Relaxed structures: Sc3InAl2N6

In Sc3InAl2N6, every In atom was replaced by Ga or Y. Each began in the structure of Sc3InAl2N6, and the atoms and the lattice relaxed within its symmetry.

Sc3InAl2N6 (Cm), relaxed in r2SCAN (VASP):
{"group": "Cm", "cell": {"a": 12.077, "b": 3.393, "c": 7.893, "beta": 102.23}, "sites": [["Al", "2a", 0.1183, 0.5, 0.7299], ["Al", "2a", 0.2773, 0, 0.0486], ["In", "2a", 0.4383, 0.5, 0.3928], ["N", "2a", 0.0336, 0, 0.6702], ["N", "2a", 0.0724, 0, 0.2527], ["N", "2a", 0.1959, 0.5, 0.971], ["N", "2a", 0.2342, 0.5, 0.6018], ["N", "2a", 0.3348, 0, 0.2939], ["N", "2a", 0.401, 0, 0.9369], ["Sc", "2a", 0.0572, 0.5, 0.1049], ["Sc", "2a", 0.2128, 0, 0.4495], ["Sc", "2a", 0.384, 0.5, 0.7879]]}

Sc3InAl2N6 (Cm), relaxed in PBEsol (VASP):
{"group": "Cm", "cell": {"a": 11.977, "b": 3.39, "c": 7.856, "beta": 101.79}, "sites": [["Al", "2a", 0.1174, 0.5, 0.7298], ["Al", "2a", 0.2766, 0, 0.049], ["In", "2a", 0.4382, 0.5, 0.3937], ["N", "2a", 0.0332, 0, 0.6694], ["N", "2a", 0.0736, 0, 0.2521], ["N", "2a", 0.1956, 0.5, 0.9714], ["N", "2a", 0.2352, 0.5, 0.6008], ["N", "2a", 0.3355, 0, 0.2946], ["N", "2a", 0.4018, 0, 0.9354], ["Sc", "2a", 0.0565, 0.5, 0.1058], ["Sc", "2a", 0.2128, 0, 0.4501], ["Sc", "2a", 0.3838, 0.5, 0.7878]]}

Sc3GaAl2N6 (Cm), relaxed in r2SCAN (VASP):
{"group": "Cm", "cell": {"a": 11.919, "b": 3.339, "c": 7.785, "beta": 102.98}, "sites": [["Al", "2a", 0.1131, 0.5, 0.7236], ["Al", "2a", 0.278, 0, 0.0525], ["Ga", "2a", 0.4438, 0.5, 0.389], ["N", "2a", 0.0267, 0, 0.6505], ["N", "2a", 0.068, 0, 0.2643], ["N", "2a", 0.1916, 0.5, 0.9751], ["N", "2a", 0.232, 0.5, 0.6018], ["N", "2a", 0.3519, 0, 0.3047], ["N", "2a", 0.399, 0, 0.9345], ["Sc", "2a", 0.0529, 0.5, 0.1125], ["Sc", "2a", 0.2181, 0, 0.4493], ["Sc", "2a", 0.3849, 0.5, 0.7821]]}

Sc3GaAl2N6 (Cm), relaxed in PBEsol (VASP):
{"group": "Cm", "cell": {"a": 11.826, "b": 3.337, "c": 7.748, "beta": 102.52}, "sites": [["Al", "2a", 0.1122, 0.5, 0.7239], ["Al", "2a", 0.2773, 0, 0.0533], ["Ga", "2a", 0.4437, 0.5, 0.3896], ["N", "2a", 0.0261, 0, 0.6496], ["N", "2a", 0.0691, 0, 0.2637], ["N", "2a", 0.1914, 0.5, 0.9753], ["N", "2a", 0.2328, 0.5, 0.6008], ["N", "2a", 0.3528, 0, 0.3053], ["N", "2a", 0.3999, 0, 0.9334], ["Sc", "2a", 0.0523, 0.5, 0.1132], ["Sc", "2a", 0.218, 0, 0.4497], ["Sc", "2a", 0.3843, 0.5, 0.7824]]}

Sc3YAl2N6 (Cm), relaxed in r2SCAN (VASP):
{"group": "Cm", "cell": {"a": 11.704, "b": 3.469, "c": 7.885, "beta": 96.28}, "sites": [["Al", "2a", 0.1268, 0.5, 0.7344], ["Al", "2a", 0.2743, 0, 0.0499], ["N", "2a", 0.0502, 0, 0.666], ["N", "2a", 0.0669, 0, 0.251], ["N", "2a", 0.2017, 0.5, 0.9639], ["N", "2a", 0.2541, 0.5, 0.5915], ["N", "2a", 0.3246, 0, 0.2835], ["N", "2a", 0.4086, 0, 0.935], ["Sc", "2a", 0.054, 0.5, 0.1098], ["Sc", "2a", 0.1942, 0, 0.4558], ["Sc", "2a", 0.3885, 0.5, 0.7985], ["Y", "2a", 0.4162, 0.5, 0.4007]]}

Sc3GaAl2N6 (Cm), held on the lattice of Sc3InAl2N6, relaxed in r2SCAN (VASP):
{"group": "Cm", "cell": {"a": 12.082, "b": 3.393, "c": 7.894, "beta": 102.27}, "sites": [["Al", "2a", 0.1136, 0.5, 0.7236], ["Al", "2a", 0.2783, 0, 0.0525], ["Ga", "2a", 0.444, 0.5, 0.3882], ["N", "2a", 0.0269, 0, 0.6509], ["N", "2a", 0.0686, 0, 0.2639], ["N", "2a", 0.1916, 0.5, 0.9752], ["N", "2a", 0.2327, 0.5, 0.6017], ["N", "2a", 0.3518, 0, 0.3048], ["N", "2a", 0.3994, 0, 0.9343], ["Sc", "2a", 0.052, 0.5, 0.1127], ["Sc", "2a", 0.217, 0, 0.4497], ["Sc", "2a", 0.3841, 0.5, 0.7824]]}

Sc3GaAl2N6 (Cm), held on the lattice of Sc3InAl2N6, relaxed in PBEsol (VASP):
{"group": "Cm", "cell": {"a": 11.978, "b": 3.39, "c": 7.856, "beta": 101.8}, "sites": [["Al", "2a", 0.1126, 0.5, 0.7238], ["Al", "2a", 0.2776, 0, 0.0532], ["Ga", "2a", 0.4439, 0.5, 0.389], ["N", "2a", 0.0263, 0, 0.6498], ["N", "2a", 0.0698, 0, 0.2633], ["N", "2a", 0.1913, 0.5, 0.9753], ["N", "2a", 0.2335, 0.5, 0.6006], ["N", "2a", 0.3526, 0, 0.3054], ["N", "2a", 0.4004, 0, 0.9331], ["Sc", "2a", 0.0514, 0.5, 0.1135], ["Sc", "2a", 0.217, 0, 0.4501], ["Sc", "2a", 0.3836, 0.5, 0.7827]]}
